Triclinic MgHgSi2S5O from first principles

This crystal was built from MgZnSi2O6 (R3; itself made from MgGeO3 by substitution) by replacing Zn by Hg, then replacing 83.3% of the O by S in an ordered pattern.

Structure relaxed by PBEsol in the program VASP. Also run on that structure: the hybrid HSE06@PBE (GPAW) and r2SCAN+D3(BJ) (VASP).

Computing times, on virtual CPUs of a shared server
Method | k-points | One run
PBEsol (VASP) | 7×7×7 | not given
r2SCAN+D3(BJ) (VASP) | 7×7×7 | not given
HSE06@PBE (GPAW) | 3×3×3 | 4.6 min on 4 CPUs
One run is the wall time to compute the 10-atom cell from scratch, at fixed geometry with those k-points, plus any analysis of its bands, orbitals and charges, which differs between methods.

Spin-orbit coupling is left out of the properties listed below, though the crystal holds Hg. The formation energy's elemental references include the S8 molecule. In PBEsol, the valence edge lies off the points of symmetry and was only roughly located, which at times puts the hole mass 10% or more off.

The crystal is triclinic (P1). Its primitive cell in POSCAR format:
MgHgSi2S5O
1.0
2.6506 1.4072 5.6634
-3.1713 1.5152 5.8957
-0.176 -3.6512 5.9877
O S Mg Si Hg
1 5 1 2 1
Direct
0.5655 0.946 0.1477
0.9998 0.1814 0.5513
0.2241 0.5669 0.9648
0.4052 0.0594 0.8109
0.7889 0.4249 0.0745
0.0309 0.7929 0.4639
0.3328 0.3796 0.3903
0.7975 0.8332 0.8848
0.203 0.1464 0.1565
0.6522 0.6693 0.5553

Property | Method and value
Band gap (eV) | PBEsol gives 0.74, HSE06@PBE gives 1.69, r2SCAN+D3(BJ) gives 1.14
Formation energy (eV/atom) | PBEsol gives −0.824
Volume per atom (Å³) | PBEsol gives 17.35
Harmonic-mean electron mass (m_e) | PBEsol gives 0.223
Harmonic-mean hole mass (m_e) | PBEsol gives 0.70

In PBEsol the gap is nearly direct; the valence edge is mainly S p; the conduction edge is mainly Hg s, S p and S s. The machine-learned potential MACE-MPA-0 has no result, as it relaxes the crystal to another structure.

Its PBEsol energy of mixing from MgHgSi2O6 and MgHgSi2S6 in the R3 structure is +85 meV/atom.